Relaxed structures: Ga2SeS

Sheets with different numbers of (010) layers were taken from layered Ga2SeS, stacked as in the bulk. Indices refer to the conventional cell of the ordered crystal (Pmn21). On the hexagonal axes of the simpler crystal in which S and Se aren't told apart, (010) is of the type {0001}. Each sheet stands free in vacuum, and its atoms and in-plane lattice relaxed.

Ga2SeS (Pmn21), relaxed in HSE06+D3 (VASP):
{"group": "Pmn2_1", "cell": {"a": 3.669, "b": 16.111, "c": 6.351}, "sites": [["Ga", "2a", 0, 0.0764, 0.9967], ["Ga", "2a", 0, 0.4241, 0.6698], ["Ga", "2a", 0, 0.5761, 0.6773], ["Ga", "2a", 0, 0.9244, 0.9894], ["S", "2a", 0, 0.3602, 0.3405], ["S", "2a", 0, 0.8601, 0.6607], ["Se", "2a", 0, 0.1499, 0.6588], ["Se", "2a", 0, 0.65, 0.3402]]}

Ga2SeS (Pmn21), relaxed in rVV10 (our DFT code):
{"group": "Pmn2_1", "cell": {"a": 3.749, "b": 15.843, "c": 6.488}, "sites": [["Ga", "2a", 0, 0.0789, 0.9964], ["Ga", "2a", 0, 0.4219, 0.6701], ["Ga", "2a", 0, 0.5783, 0.6776], ["Ga", "2a", 0, 0.9225, 0.9891], ["S", "2a", 0, 0.3558, 0.3408], ["S", "2a", 0, 0.8555, 0.6611], ["Se", "2a", 0, 0.1548, 0.6578], ["Se", "2a", 0, 0.6551, 0.3405]]}

A sheet of Ga2SeS (Pmn21), 1 layer, relaxed in HSE06+D3 (VASP):
8
Lattice="3.6712 0 0 0 6.3528 0 0 0 17.906" pbc="T T F"
Se 0 4.189 6.526
S 1.836 1.015 6.7
Ga 1.836 3.11 7.725
Ga 0 6.33 7.728
Ga 1.836 3.153 10.178
Ga 0 6.286 10.181
S 0 4.191 11.206
Se 1.836 1.013 11.38

A sheet of Ga2SeS (Pmn21), 1 layer, relaxed in rVV10 (our DFT code):
8
Lattice="3.7415 0 0 0 6.4706 0 0 0 17.906" pbc="T T F"
Se 0 4.267 6.483
S 1.871 1.034 6.671
Ga 1.871 3.168 7.711
Ga 0 6.446 7.717
Ga 1.871 3.211 10.189
Ga 0 6.404 10.195
S 0 4.27 11.235
Se 1.871 1.031 11.423

A sheet of Ga2SeS (Pmn21), 1 layer, relaxed in r2SCAN+D3(BJ) (our DFT code):
8
Lattice="3.6672 0 0 0 6.3423 0 0 0 17.906" pbc="T T F"
Se 0 4.182 6.535
S 1.834 1.013 6.708
Ga 1.834 3.105 7.734
Ga 0 6.319 7.737
Ga 1.834 3.147 10.169
Ga 0 6.277 10.172
S 0 4.184 11.198
Se 1.834 1.011 11.371

A sheet of Ga2SeS (Pmn21), 2 layers, relaxed in HSE06+D3 (VASP):
16
Lattice="3.6721 0 0 0 6.3556 0 0 0 25.8319" pbc="T T F"
Se 0 4.191 6.418
S 1.836 1.019 6.598
Ga 1.836 3.116 7.621
Ga 0 6.331 7.619
Ga 1.836 3.159 10.076
Ga 0 6.285 10.071
S 0 4.196 11.105
Se 1.836 1.012 11.263
Se 0 2.163 14.564
S 1.836 5.34 14.723
Ga 1.836 1.076 15.754
Ga 0 4.307 15.754
Ga 1.836 1.122 18.206
Ga 0 4.263 18.207
S 0 2.165 19.228
Se 1.836 5.339 19.411

A sheet of Ga2SeS (Pmn21), 2 layers, relaxed in rVV10 (our DFT code):
16
Lattice="3.7453 0 0 0 6.4786 0 0 0 25.8319" pbc="T T F"
Se 0 4.271 6.476
S 1.873 1.042 6.671
Ga 1.873 3.179 7.71
Ga 0 6.453 7.705
Ga 1.873 3.222 10.191
Ga 0 6.406 10.181
S 0 4.281 11.241
Se 1.873 1.028 11.4
Se 0 2.204 14.425
S 1.873 5.443 14.587
Ga 1.873 1.095 15.642
Ga 0 4.391 15.641
Ga 1.873 1.14 18.118
Ga 0 4.346 18.121
S 0 2.207 19.155
Se 1.873 5.44 19.353

A sheet of Ga2SeS (Pmn21), 2 layers, relaxed in r2SCAN+D3(BJ) (our DFT code):
16
Lattice="3.667 0 0 0 6.3438 0 0 0 25.8319" pbc="T T F"
Se 0 4.185 6.516
S 1.834 1.021 6.696
Ga 1.834 3.115 7.722
Ga 0 6.321 7.718
Ga 0 6.276 10.149
Ga 1.834 3.157 10.158
S 0 4.193 11.191
Se 1.834 1.012 11.34
Se 0 2.156 14.487
S 1.834 5.326 14.637
Ga 1.834 1.07 15.674
Ga 0 4.297 15.674
Ga 1.834 1.115 18.106
Ga 0 4.254 18.108
S 0 2.158 19.129
Se 1.834 5.325 19.313
